Relaxed structures: Nb6MoCo5

In Nb6MoCo5, every Co atom was replaced by Ni or Cu. Each began in the structure of Nb6MoCo5, and the atoms and the lattice relaxed within its symmetry.

Nb6MoNi5 (Immm), unstable to distortion according to a learned potential, relaxed in PBEsol (VASP):
{"group": "Immm", "cell": {"a": 4.339, "b": 5.94, "c": 13.46}, "sites": [["Mo", "2b", 0, 0.5, 0.5], ["Nb", "4g", 0, 0.2515, 0], ["Nb", "8l", 0, 0.2467, 0.3235], ["Ni", "2c", 0, 0, 0.5], ["Ni", "4i", 0, 0, 0.1525], ["Ni", "4j", 0, 0.5, 0.1494]]}

Nb6MoCu5 (Immm), unstable to distortion according to a learned potential, relaxed in PBEsol (VASP):
{"group": "Immm", "cell": {"a": 4.431, "b": 6.114, "c": 13.303}, "sites": [["Cu", "2c", 0, 0, 0.5], ["Cu", "4i", 0, 0, 0.162], ["Cu", "4j", 0, 0.5, 0.1646], ["Mo", "2b", 0, 0.5, 0.5], ["Nb", "4g", 0, 0.2535, 0], ["Nb", "8l", 0, 0.249, 0.3312]]}
